Tetragonal BaLi2GeSe4 from first principles

This crystal was built from BaAg2GeSe4 (I222) by replacing Ag by Li.

The geometry is from PBEsol (our DFT code, 420 eV cutoff) under symmetry constraints. Single-point runs followed with the hybrid HSE06 (VASP). Values from the machine-learned potential MACE-MPA-0 follow a separate relaxation.

Computing times, on virtual CPUs of a shared Intel Xeon (Granite Rapids) server
Method | k-points | One run
PBEsol (our DFT code) | 5×5×5 | 41 s on 1 CPU
r2SCAN+D3(BJ)-ATM (our DFT code) | 5×5×5 | 44 s on 1 CPU
HSE06 (VASP) | 3×3×3 | not given
MACE-MPA-0 | n/a | under 1 s on 1 CPU
One run is the wall time to compute the 8-atom cell from scratch, at fixed geometry with those k-points, plus any analysis of its bands, orbitals and charges, which differs between methods.

The crystal is tetragonal (I-42m). Its primitive cell in extended XYZ format, in Å:
8
Lattice="-3.4784 3.4785 4.1172 3.4784 -3.4785 4.1172 3.4784 3.4785 -4.1172" pbc="T T T"
Ge 0 0 4.117
Se 1.366 -1.366 2.754
Se 2.112 4.845 -1.363
Se 2.112 2.112 1.363
Se 1.366 1.366 5.48
Li 0 3.478 2.058
Li 3.478 0 2.059
Ba 0 0 0

Ba has 8 Se at 3.28 to 3.36 Å; Li has 4 Se at 2.61 Å; Ge has 4 Se at 2.36 Å.

Band gap (eV): PBEsol gives 1.20, HSE06 gives 2.19
Formation energy (eV/atom): PBEsol gives −1.162, MACE-MPA-0 gives −1.153
Volume per atom (Å³): PBEsol gives 24.91, MACE-MPA-0 gives 26.32
Bulk modulus (GPa): PBEsol gives 36, MACE-MPA-0 gives 32
Harmonic-mean electron mass (m_e): PBEsol gives 0.370
Harmonic-mean hole mass (m_e): PBEsol gives 0.67

In PBEsol the gap is direct; the valence edge is mainly Se p; the conduction edge is mainly Ge s and Se p.

The measured band gap is 2.4 eV (quoted by Chen et al., 2018; one of 2 reports), while HSE06 gives 2.19 eV.

At 0 K, PBEsol finds no imaginary vibration at the zone centre.